Relaxed structures: Ca2SiO4

In Ca2SiO4, a fraction x of the Si atoms was replaced by Ti. Every composition used one cell of 14 atoms with 2 of these sites, and the atoms and the lattice relaxed.

Ca2SiO4 (started in I4/mmm), relaxed in PBEsol+U (SIESTA):
{"group": "Fmmm", "cell": {"a": 5.053, "b": 5.054, "c": 11.617}, "sites": [["Ca", "8i", 0, 0, 0.3535], ["O", "8e", 0.25, 0.25, 0], ["O", "8i", 0, 0, 0.1566], ["Si", "4a", 0, 0, 0]]}

Ca4TiSiO8 (Cmmm), relaxed in PBEsol+U (SIESTA):
{"group": "Cmmm", "cell": {"a": 5.208, "b": 11.822, "c": 5.203}, "sites": [["Ca", "4i", 0, 0.355, 0], ["Ca", "4j", 0, 0.1495, 0.5], ["O", "4i", 0, 0.1667, 0], ["O", "4j", 0, 0.3434, 0.5], ["O", "8o", 0.2396, 0.5, 0.261], ["Si", "2c", 0, 0.5, 0.5], ["Ti", "2a", 0, 0, 0]]}

Ca2TiO4 (started in I4/mmm), relaxed in PBEsol+U (SIESTA):
{"group": "Fmmm", "cell": {"a": 5.411, "b": 5.415, "c": 11.892}, "sites": [["Ca", "8i", 0, 0, 0.3533], ["O", "8e", 0.25, 0.25, 0], ["O", "8i", 0, 0, 0.1665], ["Ti", "4a", 0, 0, 0]]}
